Relaxed structures: Hf2W2C3Si

The amount of Nb in Hf2W2C3Si was varied, by putting it in place of one W atom in cells of 48 and 16 atoms. In each cell the atoms and the lattice relaxed.

Hf2W2C3Si (P63/mmc), relaxed in PBEsol:
{"group": "P6_3/mmc", "cell": {"a": 3.148, "c": 23.322}, "sites": [["C", "2a", 0, 0, 0], ["C", "4f", "1/3", "2/3", 0.605], ["Hf", "4e", 0, 0, 0.1592], ["Si", "2c", "1/3", "2/3", 0.25], ["W", "4f", "1/3", "2/3", 0.0557]]}

Hf2W2C3Si (P63/mmc), relaxed in HSE06:
{"group": "P6_3/mmc", "cell": {"a": 3.158, "c": 23.352}, "sites": [["C", "2a", 0, 0, 0], ["C", "4f", "1/3", "2/3", 0.6047], ["Hf", "4e", 0, 0, 0.1592], ["Si", "2c", "1/3", "2/3", 0.25], ["W", "4f", "1/3", "2/3", 0.0557]]}

Nb substituting for W in Hf2W2C3Si (P63/mmc), 8.33% Nb, relaxed in r2SCAN:
{"group": "P31m", "cell": {"a": 5.494, "c": 23.403}, "sites": [["C", "1a", 0, 0, 0.1056], ["C", "1a", 0, 0, 0.3947], ["C", "2b", "1/3", "2/3", 0.1064], ["C", "2b", "1/3", "2/3", 0.3948], ["C", "3c", 0, 0.3333, 0.6047], ["C", "3c", 0, 0.3349, 0.8939], ["C", "3c", 0, 0.6602, 0.0011], ["C", "3c", 0, 0.6666, 0.4998], ["Hf", "3c", 0, 0.6666, 0.3404], ["Hf", "3c", 0, 0.6667, 0.6591], ["Hf", "3c", 0, 0.6672, 0.1604], ["Hf", "3c", 0, 0.6689, 0.8395], ["Nb", "1a", 0, 0, 0.9477], ["Si", "1a", 0, 0, 0.7491], ["Si", "2b", "1/3", "2/3", 0.7494], ["Si", "3c", 0, 0.3327, 0.2504], ["W", "1a", 0, 0, 0.5558], ["W", "2b", "1/3", "2/3", 0.5558], ["W", "2b", "1/3", "2/3", 0.9428], ["W", "3c", 0, 0.3328, 0.4437], ["W", "3c", 0, 0.3383, 0.0566]]}

Nb substituting for W in Hf2W2C3Si (P63/mmc), 8.33% Nb, relaxed in PBEsol:
{"group": "P31m", "cell": {"a": 5.457, "c": 23.336}, "sites": [["C", "1a", 0, 0, 0.6051], ["C", "1a", 0, 0, 0.8942], ["C", "2b", "1/3", "2/3", 0.6051], ["C", "2b", "1/3", "2/3", 0.8941], ["C", "3c", 0, 0.3334, 0.5002], ["C", "3c", 0, 0.3395, 0.999], ["C", "3c", 0, 0.665, 0.106], ["C", "3c", 0, 0.6667, 0.3954], ["Hf", "3c", 0, 0.3314, 0.1602], ["Hf", "3c", 0, 0.3331, 0.84], ["Hf", "3c", 0, 0.3333, 0.3411], ["Hf", "3c", 0, 0.3333, 0.6593], ["Nb", "1a", 0, 0, 0.0528], ["Si", "1a", 0, 0, 0.2508], ["Si", "2b", "1/3", "2/3", 0.2505], ["Si", "3c", 0, 0.6671, 0.7497], ["W", "1a", 0, 0, 0.4446], ["W", "2b", "1/3", "2/3", 0.0565], ["W", "2b", "1/3", "2/3", 0.4445], ["W", "3c", 0, 0.6652, 0.9438], ["W", "3c", 0, 0.6668, 0.5558]]}

Nb substituting for W in Hf2W2C3Si (P63/mmc), 8.33% Nb, relaxed in HSE06:
{"group": "P31m", "cell": {"a": 5.474, "c": 23.397}, "sites": [["C", "1a", 0, 0, 0.6047], ["C", "1a", 0, 0, 0.895], ["C", "2b", "1/3", "2/3", 0.6047], ["C", "2b", "1/3", "2/3", 0.8941], ["C", "3c", 0, 0.3333, 0.5002], ["C", "3c", 0, 0.3392, 0.999], ["C", "3c", 0, 0.6657, 0.1055], ["C", "3c", 0, 0.6667, 0.3958], ["Hf", "3c", 0, 0.3312, 0.1599], ["Hf", "3c", 0, 0.3329, 0.8403], ["Hf", "3c", 0, 0.3333, 0.3415], ["Hf", "3c", 0, 0.3334, 0.6589], ["Nb", "1a", 0, 0, 0.0522], ["Si", "1a", 0, 0, 0.2509], ["Si", "2b", "1/3", "2/3", 0.2506], ["Si", "3c", 0, 0.668, 0.7496], ["W", "1a", 0, 0, 0.4446], ["W", "2b", "1/3", "2/3", 0.0569], ["W", "2b", "1/3", "2/3", 0.4446], ["W", "3c", 0, 0.6616, 0.9437], ["W", "3c", 0, 0.6667, 0.5558]]}

Nb substituting for W in Hf2W2C3Si (P63/mmc), 25% Nb, relaxed in r2SCAN:
16
Lattice="3.1769 0 0 -1.5884 2.7513 0 0 0 23.4823" pbc="T T T"
C 0 0 0.083
W 0 1.834 1.332
C 1.588 0.917 2.525
Hf 0 0 3.785
Si 0 1.834 5.891
Hf 0 0 8.005
C 1.588 0.917 9.272
W 0 1.834 10.423
C 0 0 11.729
W 1.588 0.917 13.033
C 0 1.834 14.18
Hf 0 0 15.45
Si 1.588 0.917 17.571
Hf 0 0 19.671
C 0 1.834 20.948
Nb 1.588 0.917 22.218

Nb substituting for W in Hf2W2C3Si (P63/mmc), 25% Nb, relaxed in PBEsol:
16
Lattice="3.1543 0 0 -1.5771 2.7317 0 0 0 23.4186" pbc="T T T"
C 0 0 0.077
W 0 1.821 1.322
C 1.577 0.911 2.51
Hf 0 0 3.766
Si 0 1.821 5.875
Hf 0 0 7.991
C 1.577 0.911 9.251
W 0 1.821 10.404
C 0 0 11.699
W 1.577 0.911 12.991
C 0 1.821 14.142
Hf 0 0 15.404
Si 1.577 0.911 17.525
Hf 0 0 19.628
C 0 1.821 20.897
Nb 1.577 0.911 22.159

Nb substituting for W in Hf2W2C3Si (P63/mmc), 25% Nb, relaxed in HSE06:
16
Lattice="3.1643 0 0 -1.5822 2.7404 0 0 0 23.4699" pbc="T T T"
C 0 0 0.077
W 0 1.827 1.328
C 1.582 0.913 2.512
Hf 0 0 3.774
Si 0 1.827 5.889
Hf 0 0 8.011
C 1.582 0.913 9.28
W 0 1.827 10.425
C 0 0 11.722
W 1.582 0.913 13.017
C 0 1.827 14.157
Hf 0 0 15.429
Si 1.582 0.913 17.561
Hf 0 0 19.674
C 0 1.827 20.957
Nb 1.582 0.913 22.211
